Relaxed structures: Ti2NbAl9

One point defect at a time was put into Ti2NbAl9: Al vacancy (site 2 of 4); Al vacancy (site 4 of 4). The perfect cell has 24 atoms. Its lattice was held, and the atoms relaxed.

Ti2NbAl9 (P-1), relaxed in r2SCAN (VASP):
{"group": "P-1", "cell": {"a": 5.072, "b": 5.404, "c": 7.408, "alpha": 111.39, "beta": 95.78, "gamma": 90.0}, "sites": [["Al", "1c", 0, 0.5, 0], ["Al", "2i", 0.1672, 0.5827, 0.6658], ["Al", "2i", 0.1673, 0.0831, 0.6656], ["Al", "2i", 0.3358, 0.1673, 0.3348], ["Al", "2i", 0.4999, 0.2513, 0.0001], ["Nb", "1a", 0, 0, 0], ["Ti", "2i", 0.3325, 0.6666, 0.3334]]}

Ti2NbAl9 (started in P-1), relaxed in PBE (VASP) (doubtful: it relaxed to a cell whose proportions differ from the given one's by over 8%):
{"group": "C2/m", "cell": {"a": 13.881, "b": 5.435, "c": 5.106, "beta": 96.27}, "sites": [["Al", "2b", 0, 0.5, 0], ["Al", "4h", 0, 0.2513, 0.5], ["Al", "4i", 0.1674, 0, 0.3362], ["Al", "8j", 0.1671, 0.2503, 0.8328], ["Nb", "2a", 0, 0, 0], ["Ti", "4i", 0.1667, 0.5, 0.3324]]}

A neutral Al vacancy (site 2 of 4) in Ti2NbAl9 (P-1), 24-atom cell, relaxed in r2SCAN (VASP):
23
Lattice="-6.8978 2.7022 0.0063 0.5436 5.4045 -5.0425 0.5436 -5.4045 -5.0425" pbc="T T T"
Nb -5.811 2.735 -10.041
Al -1.319 1.362 -9.249
Al -3.68 2.695 -8.393
Al 0.81 -1.362 -7.567
Al 0.807 1.386 -7.569
Al -1.588 -0.006 -6.739
Ti -1.591 2.694 -6.718
Al -3.958 -1.359 -5.861
Al -3.975 1.344 -5.879
Al -3.965 4.066 -5.892
Nb 0.544 0.037 -5.081
Al -6.33 5.446 -5.097
Al 0.525 -2.666 -4.989
Al -1.77 -1.355 -4.162
Al -1.833 1.347 -4.2
Al -1.858 4.053 -4.192
Ti -4.244 5.397 -3.361
Ti -4.207 -0.016 -3.35
Al -4.275 2.687 -3.334
Al -6.618 3.967 -2.508
Al -2.076 -0.013 -1.693
Ti -2.127 2.692 -1.679
Al -4.561 1.358 -0.874

A neutral Al vacancy (site 2 of 4) in Ti2NbAl9 (P-1), 24-atom cell, relaxed in PBE (VASP) (doubtful: it relaxed to a cell whose proportions differ from the given one's by over 8%):
23
Lattice="-6.9406 2.7173 0.0106 0.55 5.4347 -5.0762 0.55 -5.4347 -5.0762" pbc="T T T"
Nb -5.841 2.763 -10.093
Al -1.33 1.369 -9.314
Al -3.699 2.705 -8.446
Al 0.818 -1.369 -7.617
Al 0.814 1.418 -7.622
Al -1.596 -0.012 -6.787
Ti -1.612 2.7 -6.756
Al -3.973 -1.368 -5.89
Al -3.995 1.352 -5.915
Al -3.984 4.09 -5.93
Nb 0.55 0.051 -5.125
Al -6.372 5.49 -5.139
Al 0.538 -2.667 -5.012
Al -1.76 -1.363 -4.172
Al -1.842 1.355 -4.227
Al -1.87 4.074 -4.218
Ti -4.21 -0.027 -3.372
Ti -4.273 5.423 -3.385
Al -4.313 2.69 -3.349
Al -6.655 3.976 -2.519
Al -2.07 -0.024 -1.704
Ti -2.139 2.701 -1.688
Al -4.607 1.363 -0.897

A neutral Al vacancy (site 4 of 4) in Ti2NbAl9 (P-1), 24-atom cell, relaxed in r2SCAN (VASP):
{"group": "P-1", "cell": {"a": 7.408, "b": 7.411, "c": 7.411, "alpha": 86.36, "beta": 78.63, "gamma": 70.44}, "sites": [["Al", "1g", 0, 0.5, 0.5], ["Al", "2i", 0.001, 0.6291, 0.1221], ["Al", "2i", 0.0011, 0.8775, 0.371], ["Al", "2i", 0.3285, 0.5034, 0.835], ["Al", "2i", 0.329, 0.8748, 0.7119], ["Al", "2i", 0.3299, 0.1234, 0.9605], ["Al", "2i", 0.3332, 0.9994, 0.3314], ["Al", "2i", 0.3343, 0.6252, 0.4581], ["Al", "2i", 0.3348, 0.3752, 0.208], ["Nb", "2i", 0.0015, 0.2527, 0.2541], ["Ti", "2i", 0.3337, 0.2491, 0.5846], ["Ti", "2i", 0.3375, 0.7472, 0.0832]]}

A neutral Al vacancy (site 4 of 4) in Ti2NbAl9 (P-1), 24-atom cell, relaxed in PBE (VASP) (doubtful: it relaxed to a cell whose proportions differ from the given one's by over 8%):
{"group": "P-1", "cell": {"a": 7.454, "b": 7.457, "c": 7.457, "alpha": 86.43, "beta": 78.69, "gamma": 70.41}, "sites": [["Al", "1g", 0, 0.5, 0.5], ["Al", "2i", 0.0011, 0.6301, 0.1216], ["Al", "2i", 0.0014, 0.8779, 0.37], ["Al", "2i", 0.328, 0.8749, 0.713], ["Al", "2i", 0.3286, 0.5028, 0.8354], ["Al", "2i", 0.3291, 0.1226, 0.9609], ["Al", "2i", 0.3335, 0.9991, 0.3318], ["Al", "2i", 0.3342, 0.6253, 0.4582], ["Al", "2i", 0.3348, 0.3752, 0.208], ["Nb", "2i", 0.0015, 0.2528, 0.2542], ["Ti", "2i", 0.3336, 0.2491, 0.5846], ["Ti", "2i", 0.3376, 0.7471, 0.0833]]}
